Crystal record: PbGe2SiO8 (Cmm2)

PbGe2SiO8 was derived from SnGe2SiO8 (Cmm2; itself made from GeO2 by substitution) by replacing Sn by W, then replacing W by Pb.

Method
We optimised the atoms and lattice with plane-wave PBEsol, keeping the symmetry. We then ran the hybrid HSE03 and r2SCAN on the result. For comparison we relaxed it with the machine-learned potential PET-OMAD-S.

Computing times, on virtual CPUs of a shared Intel Xeon (Granite Rapids) server
Method | k-points | One run
PBEsol | 8×8×6 | 2.4 min on 1 CPU
r2SCAN | 8×8×6 | 2.4 min on 1 CPU
HSE03 | 4×4×3 | 3.1 min on 1 CPU
PET-OMAD-S | n/a | under 1 s on 1 CPU
One run is the wall time to compute the 12-atom cell from scratch, at fixed geometry with those k-points, plus any analysis of its bands, orbitals and charges, which differs between methods.

Spin-orbit coupling is left out of the properties listed below, though the crystal holds Pb.

Structure
Orthorhombic, Cmm2 (No. 35), with a = 6.284 Å, b = 6.460 Å, c = 5.958 Å
O 4e (0, 0.310, 0.012), 4d (0.214, 0, 0.225), 4e (0, 0.329, 0.487), 4d (0.203, 0, 0.776)
Si 2b (0, 1/2, 0.239)
Ge 2a (0, 0, 0.005), 2b (0, 1/2, 0.760)
Pb 2a (0, 0, 0.496)

Si has 6 O at 1.80 to 1.85 Å; Ge has 6 O at 1.87 to 2.00 Å; Pb has 6 O at 2.10 to 2.13 Å.

Properties
Property | Method and value
Band gap (eV) | PBEsol gives 0.76, HSE03 gives 2.30, r2SCAN gives 1.40
Formation energy (eV/atom) | PBEsol gives −1.672
Volume per atom (Å³) | PBEsol gives 10.08, PET-OMAD-S gives 10.09
Bulk modulus (GPa) | PBEsol gives 212, PET-OMAD-S gives 210
Harmonic-mean electron mass (m_e) | PBEsol gives 0.189, r2SCAN gives 0.219
Harmonic-mean hole mass (m_e) | PBEsol gives 1.44, r2SCAN gives 1.51
Shear modulus (GPa) | PBEsol gives 106, PET-OMAD-S gives 105

In PBEsol the gap is direct; the valence edge is mainly O p; the conduction edge is mainly O s, Ge s and Pb s.

Stability
At 0 K, PBEsol finds no imaginary vibration at the zone centre.